Relaxed structures: Zr2Rh2BiSb

In Zr2Rh2BiSb, one Bi atom in 4 was replaced by Se, Sn or Pb. All runs used one cell of 24 atoms, in which the atoms and the lattice relaxed.

Se substituting for Bi in Zr2Rh2BiSb (R3m), 1 in 4, relaxed in PBE (VASP):
{"group": "R3m", "cell": {"a": 8.988, "c": 22.054}, "sites": [["Bi", "9b", 0.1668, 0.3336, 0.583], ["Rh", "3a", 0, 0, 0.125], ["Rh", "3a", 0, 0, 0.6274], ["Rh", "9b", 0.1668, 0.3335, 0.4562], ["Rh", "9b", 0.1704, 0.3408, 0.9597], ["Sb", "3a", 0, 0, 0.7502], ["Sb", "9b", 0.1669, 0.3339, 0.0835], ["Se", "3a", 0, 0, 0.2504], ["Zr", "3a", 0, 0, 0.0014], ["Zr", "3a", 0, 0, 0.4987], ["Zr", "9b", 0.0017, 0.5008, 0.0007], ["Zr", "9b", 0.1677, 0.3354, 0.8324]]}

Sn substituting for Bi in Zr2Rh2BiSb (R3m), 1 in 4, relaxed in PBE (VASP):
{"group": "R3m", "cell": {"a": 8.996, "c": 22.181}, "sites": [["Bi", "9b", 0.1667, 0.3334, 0.084], ["Rh", "3a", 0, 0, 0.3728], ["Rh", "3a", 0, 0, 0.876], ["Rh", "9b", 0.0025, 0.5012, 0.3729], ["Rh", "9b", 0.1674, 0.3348, 0.2102], ["Sb", "3a", 0, 0, 0.2498], ["Sb", "9b", 0.1668, 0.3336, 0.5834], ["Sn", "3a", 0, 0, 0.7509], ["Zr", "3a", 0, 0, 0.5015], ["Zr", "3a", 0, 0, 0.9984], ["Zr", "9b", 0.0027, 0.5013, 0.5008], ["Zr", "9b", 0.1679, 0.3358, 0.3322]]}

Pb substituting for Bi in Zr2Rh2BiSb (R3m), 1 in 4, relaxed in PBE (VASP):
{"group": "R3m", "cell": {"a": 9.005, "c": 22.247}, "sites": [["Bi", "9b", 0.167, 0.3339, 0.0841], ["Pb", "3a", 0, 0, 0.7512], ["Rh", "3a", 0, 0, 0.3725], ["Rh", "3a", 0, 0, 0.8775], ["Rh", "9b", 0.1671, 0.3342, 0.2103], ["Rh", "9b", 0.1676, 0.3351, 0.7054], ["Sb", "3a", 0, 0, 0.2499], ["Sb", "9b", 0.1667, 0.3334, 0.5833], ["Zr", "3a", 0, 0, 0.5015], ["Zr", "3a", 0, 0, 0.9985], ["Zr", "9b", 0.0013, 0.5007, 0.5013], ["Zr", "9b", 0.1673, 0.3346, 0.3318]]}
